Relaxed structures: Fe

Biaxial strain was applied to pure Fe in the (001) plane. Positive strain is tensile. The atoms and the rest of the lattice relaxed, so that the only stress is the imposed one.

Fe (Fm-3m), -0.8% biaxial strain in the (001) plane, relaxed in PBEsol (VASP) (doubtful):
{"group": "I4/mmm", "cell": {"a": 2.387, "c": 3.43}, "sites": [["Fe", "2a", 0, 0, 0]]}

Fe (Fm-3m), +0.8% biaxial strain in the (001) plane, relaxed in PBEsol (VASP) (doubtful):
{"group": "I4/mmm", "cell": {"a": 2.425, "c": 3.375}, "sites": [["Fe", "2a", 0, 0, 0]]}

Fe (Fm-3m), +1.6% biaxial strain in the (001) plane, relaxed in PBEsol (VASP) (doubtful):
{"group": "I4/mmm", "cell": {"a": 2.444, "c": 3.349}, "sites": [["Fe", "2a", 0, 0, 0]]}

Fe (Fm-3m), +1.6% biaxial strain in the (001) plane, other dimensions held, relaxed in PBEsol (VASP) (doubtful):
{"group": "I4/mmm", "cell": {"a": 2.444, "c": 3.402}, "sites": [["Fe", "2a", 0, 0, 0]]}
